ZrMoS2 (Pmm2)

ZrMoS2 was derived from ZrWS2 (Pmm2; itself made from TaS by substitution) by replacing W by Mo.

Method
Structure relaxed by PBE in the program Quantum ESPRESSO. Relaxed separately: the machine-learned potential MACE-MPA-0.

Computing times, on virtual CPUs of a shared server
Method | k-points | One run
PBE (Quantum ESPRESSO) | 12×11×7 | 2.3 min on 2 CPUs
HSEsol (VASP) | 7×6×4 | not given
MACE-MPA-0 | n/a | under 1 s on 1 CPU
One run is the wall time to compute the 4-atom cell from scratch, at fixed geometry with those k-points, plus any analysis of its bands, orbitals and charges, which differs between methods.

The density of states is a broadened average over interpolated bands, and can be 20% or more from the value at the Fermi level itself. The formation energy's elemental references include the S8 molecule. The Fermi velocity is from interpolated bands, which at times puts it 10 to 20% too low.

Structure
The crystal is orthorhombic (Pmm2). Its primitive cell in extended XYZ format, in Å:
4
Lattice="0 3.3127 0 3.3664 0 0 0 0 -5.779" pbc="T T T"
S 1.683 1.656 -5.723
S 1.683 0 -2.966
Zr 0 0 -1.006
Mo 0 1.656 -3.789

Properties
Property | PBE | MACE-MPA-0
Formation energy (eV/atom) | −0.963 | −0.920
Volume per atom (Å³) | 16.11 | 16.00
Bulk modulus (GPa) | n/a | 178
Density of states at E_F (states/eV per atom) | 0.59 | n/a
Highest phonon at Γ (cm⁻¹) | n/a | 307
Mean Fermi velocity (10⁵ m/s) | 4.0 | n/a

It has no band gap in PBE. The tight-binding model GFN1-xTB has no result, as it relaxes the crystal to another structure.

Stability
At 0 K, local-orbital PBE in the program CP2K finds no imaginary vibration at the zone centre.